Relaxed structures: PbAl2SnO6

In PbAl2SnO6, a fraction x of the Al atoms was replaced by Sc. Every composition used one cell of 10 atoms with 2 of these sites, and the atoms and the lattice relaxed.

PbAl2SnO6 (R3), relaxed in LDA (CP2K):
{"group": "R3", "cell": {"a": 5.205, "c": 13.53}, "sites": [["Al", "3a", 0, 0, 0.2169], ["Al", "3a", 0, 0, 0.717], ["O", "9b", 0.0004, 0.3777, 0.9585], ["O", "9b", 0.1258, 0.7788, 0.7866], ["Pb", "3a", 0, 0, 0.477], ["Sn", "3a", 0, 0, 0.0076]]}

PbScAlSnO6 (R3), relaxed in PBEsol (GPAW):
{"group": "R3", "cell": {"a": 5.352, "c": 14.442}, "sites": [["Al", "3a", 0, 0, 0.7128], ["O", "9b", 0.0369, 0.354, 0.2932], ["O", "9b", 0.113, 0.7734, 0.7812], ["Pb", "3a", 0, 0, 0.481], ["Sc", "3a", 0, 0, 0.2217], ["Sn", "3a", 0, 0, 0.0152]]}

PbScAlSnO6 (R3), relaxed in LDA (CP2K):
{"group": "R3", "cell": {"a": 5.301, "c": 14.253}, "sites": [["Al", "3a", 0, 0, 0.7135], ["O", "9b", 0.0378, 0.3557, 0.2929], ["O", "9b", 0.1116, 0.7727, 0.7814], ["Pb", "3a", 0, 0, 0.482], ["Sc", "3a", 0, 0, 0.2212], ["Sn", "3a", 0, 0, 0.0145]]}

PbSc2SnO6 (R3), relaxed in r2SCAN (VASP):
{"group": "R3", "cell": {"a": 5.553, "c": 14.762}, "sites": [["O", "9b", 0.008, 0.3348, 0.2909], ["O", "9b", 0.1057, 0.747, 0.7818], ["Pb", "3a", 0, 0, 0.4848], ["Sc", "3a", 0, 0, 0.2224], ["Sc", "3a", 0, 0, 0.7127], ["Sn", "3a", 0, 0, 0.0158]]}

PbSc2SnO6 (R3), relaxed in PBEsol (GPAW):
{"group": "R3", "cell": {"a": 5.523, "c": 14.653}, "sites": [["O", "9b", 0.0026, 0.3437, 0.0427], ["O", "9b", 0.0243, 0.5845, 0.5509], ["Pb", "3a", 0, 0, 0.5156], ["Sc", "3a", 0, 0, 0.2876], ["Sc", "3a", 0, 0, 0.7776], ["Sn", "3a", 0, 0, 0.9845]]}

PbSc2SnO6 (R3), relaxed in LDA (CP2K):
{"group": "R3", "cell": {"a": 5.473, "c": 14.478}, "sites": [["O", "9b", 0.0037, 0.3439, 0.0432], ["O", "9b", 0.0245, 0.5861, 0.5506], ["Pb", "3a", 0, 0, 0.5142], ["Sc", "3a", 0, 0, 0.287], ["Sc", "3a", 0, 0, 0.778], ["Sn", "3a", 0, 0, 0.9854]]}
